NaHg2NiF7 (Imma)

The starting structure is that of NaCdZn2F7 (Imma), with Cd replaced by Ni, and Zn replaced by Hg.

Method
VASP relaxed the atoms and the lattice in PBE+U, with PBE PAW potentials (F, Na_pv, Ni_pv, Hg), a 520 eV cutoff, Gaussian smearing of 0.05 eV, U = 6.2 eV on Ni d and 4×4×4 k-points along the computed cell's own vectors. r2SCAN was run once at that geometry, with no U, from the same starting spins. The spins are collinear and spin–orbit coupling is left out, so no moment has an orbital part. An atom's moment is the part within a sphere round it, so the atoms' moments needn't add up to the cell's. In a test, such moments on V to Ni lay typically 0.2 to 0.4 μB from measured ordered moments. In a test, a search of spin orders like the one below ended with antiparallel spins for three in four known antiferromagnets, and with parallel ones for seven in eight ferromagnets.

Computing times, on virtual CPUs of a shared server
Method | k-points | Work | Runs | Total CPU time
PBE+U (VASP) | 4×4×4 | 1 cell of 22 atoms, relaxed | 5 | 6.9 h
r2SCAN (VASP) | 4×4×4 | 1 cell of 22 atoms, fixed geometry | 1 | 3.2 h
A total includes any relaxation, mostly from another method's geometry, and further runs for band edges, spin states, other properties or references, whose cells and meshes can differ.

A machine-learned potential finds that the relaxed structure, once disturbed, distorts and gains about 81 meV per atom or more. The PBE+U formation energy is against the pure elements, each relaxed by the same method but with no U on Ni. It includes the fitted corrections of Wang et al. (2021) that the Materials Project uses: −0.462 eV for each F and −2.541 eV for each Ni. In a test on known compounds, such values lay typically 0.05 eV per atom from measured enthalpies, and over 0.18 in one case of ten. It doesn't show whether the crystal is stable against other compounds.

Structure
The crystal is orthorhombic (Imma). Its 22-atom cell in extended XYZ format, in Å:
22
Lattice="-3.7598 3.872 5.6583 3.7598 -3.872 5.6583 3.7598 3.872 -5.6583" pbc="T T T"
F 2.009 3.785 4.361
F 1.751 3.959 -1.297
F 0 1.936 6.921
F 0 1.936 1.862
F -2.009 3.785 4.361
F 2.009 0.087 4.361
F 1.751 0.087 1.297
F 2.009 -0.087 6.955
F 3.76 1.936 -1.263
F 3.76 1.936 3.796
F 5.769 0.087 1.297
F 1.751 3.785 1.297
F 3.76 -1.936 4.956
F 0 5.808 0.702
Na 1.88 1.936 -2.829
Na 1.88 -1.936 2.829
Ni 0 0 0
Ni 0 3.872 0
Hg 1.88 1.936 2.829
Hg -1.88 1.936 2.829
Hg 0 0 5.658
Hg 3.76 0 0

Spin moments in μB, in the same order of atoms:
PBE+U: 0.02 −0.02 0.00 0.00 0.02 −0.02 0.02 −0.02 0.00 0.00 0.02 −0.02 0.00 0.00 0.00 0.00 1.85 −1.85 0.00 0.00 0.00 0.00
r2SCAN: 0.03 −0.03 0.00 0.00 0.03 −0.03 0.03 −0.03 0.00 0.00 0.03 −0.03 0.00 0.00 0.00 0.00 1.78 −1.78 0.00 0.00 0.00 0.00

Results
Net spin moment of the 22-atom cell: PBE+U gives 0.00 μB, r2SCAN gives 0.00 μB
Formation energy: PBE+U gives −1.996 eV/atom
Volume: PBE+U gives 14.98 Å³ per atom

In PBE+U the state given has antiparallel spins that cancel, and a gap at the computed k-points. Its spins started with sizes of 3 μB on Ni. The crystal was first relaxed from a start with parallel spins, and one other pattern of signs was then tried at that geometry. That lay 3 meV per atom of Ni below the first state, so it was relaxed in its turn and is the one given. The first had parallel spins, with a net moment of 4.00 μB for this cell. So small a difference leaves the true order open. The relaxation kept the symmetry of the atoms and their starting spins. Any distortions of under 0.02 Å were then averaged out.